Relaxed structures: LiAlO2

One point defect at a time was put into LiAlO2: Li vacancy; Al-on-Li antisite. The perfect cell has 64 atoms. Its lattice was held, and the atoms relaxed.

A neutral Li vacancy in LiAlO2 (R-3m), 64-atom cell, relaxed in PBE (VASP):
{"group": "R-3m", "cell": {"a": 11.3, "c": 14.336}, "sites": [["Al", "3b", 0, 0, 0.5], ["Al", "9d", 0, 0.5, 0.5], ["Al", "18g", 0, 0.2505, 0.5], ["Al", "18h", 0.0826, 0.1652, 0.1648], ["Li", "9e", 0, 0.5, 0], ["Li", "18f", 0, 0.2415, 0], ["Li", "18h", 0.0839, 0.1677, 0.6676], ["O", "6c", 0, 0, 0.238], ["O", "18h", 0.0002, 0.5001, 0.7612], ["O", "18h", 0.0833, 0.1666, 0.4285], ["O", "18h", 0.0851, 0.1703, 0.9028], ["O", "36i", 0.001, 0.2506, 0.2384]]}

A neutral Al-on-Li antisite in LiAlO2 (R-3m), 64-atom cell, relaxed in PBE (VASP):
{"group": "R-3m", "cell": {"a": 11.3, "c": 14.336}, "sites": [["Al", "3a", 0, 0, 0], ["Al", "3b", 0, 0, 0.5], ["Al", "9d", 0, 0.5, 0.5], ["Al", "18g", 0, 0.2495, 0.5], ["Al", "18h", 0.0845, 0.169, 0.1728], ["Li", "9e", 0, 0.5, 0], ["Li", "18f", 0, 0.255, 0], ["Li", "18h", 0.083, 0.1661, 0.6642], ["O", "6c", 0, 0, 0.2437], ["O", "18h", 0.0008, 0.5004, 0.7632], ["O", "18h", 0.0829, 0.1659, 0.4282], ["O", "18h", 0.0849, 0.1697, 0.896], ["O", "36i", 0.0009, 0.253, 0.2412]]}
